Relaxed structures: Co3CdN

In Co3CdN, every Cd atom was replaced by In or Pb. Each began in the structure of Co3CdN, and the atoms and the lattice relaxed within its symmetry.

Co3CdN (Pm-3m), spin-polarized, relaxed in revPBE (GPAW):
{"group": "Pm-3m", "cell": {"a": 3.874}, "sites": [["Cd", "1a", 0, 0, 0], ["Co", "3c", 0, 0.5, 0.5], ["N", "1b", 0.5, 0.5, 0.5]]}

Co3CdN (Pm-3m), spin-polarized, relaxed in PBE (CP2K):
{"group": "Pm-3m", "cell": {"a": 3.855}, "sites": [["Cd", "1a", 0, 0, 0], ["Co", "3c", 0, 0.5, 0.5], ["N", "1b", 0.5, 0.5, 0.5]]}

Co3InN (Pm-3m), spin-polarized, relaxed in PBEsol (VASP):
{"group": "Pm-3m", "cell": {"a": 3.792}, "sites": [["Co", "3c", 0, 0.5, 0.5], ["In", "1a", 0, 0, 0], ["N", "1b", 0.5, 0.5, 0.5]]}

Co3InN (Pm-3m), spin-polarized, relaxed in revPBE (GPAW):
{"group": "Pm-3m", "cell": {"a": 3.877}, "sites": [["Co", "3c", 0, 0.5, 0.5], ["In", "1a", 0, 0, 0], ["N", "1b", 0.5, 0.5, 0.5]]}

Co3PbN (Pm-3m), spin-polarized, relaxed in revPBE (GPAW) (doubtful):
{"group": "Pm-3m", "cell": {"a": 3.963}, "sites": [["Co", "3c", 0, 0.5, 0.5], ["N", "1b", 0.5, 0.5, 0.5], ["Pb", "1a", 0, 0, 0]]}

Co3PbN (Pm-3m), spin-polarized, relaxed in r2SCAN (VASP) (doubtful):
{"group": "Pm-3m", "cell": {"a": 3.917}, "sites": [["Co", "3c", 0, 0.5, 0.5], ["N", "1b", 0.5, 0.5, 0.5], ["Pb", "1a", 0, 0, 0]]}

Co3PbN (Pm-3m), spin-polarized, relaxed in PBE (CP2K) (doubtful):
{"group": "Pm-3m", "cell": {"a": 3.966}, "sites": [["Co", "3c", 0, 0.5, 0.5], ["N", "1b", 0.5, 0.5, 0.5], ["Pb", "1a", 0, 0, 0]]}

Co3InN (Pm-3m), held on the lattice of Co3CdN, spin-polarized, relaxed in PBEsol (VASP):
{"group": "Pm-3m", "cell": {"a": 3.787}, "sites": [["Co", "3c", 0, 0.5, 0.5], ["In", "1a", 0, 0, 0], ["N", "1b", 0.5, 0.5, 0.5]]}

Co3InN (Pm-3m), held on the lattice of Co3CdN, spin-polarized, relaxed in revPBE (GPAW):
{"group": "Pm-3m", "cell": {"a": 3.874}, "sites": [["Co", "3c", 0, 0.5, 0.5], ["In", "1a", 0, 0, 0], ["N", "1b", 0.5, 0.5, 0.5]]}
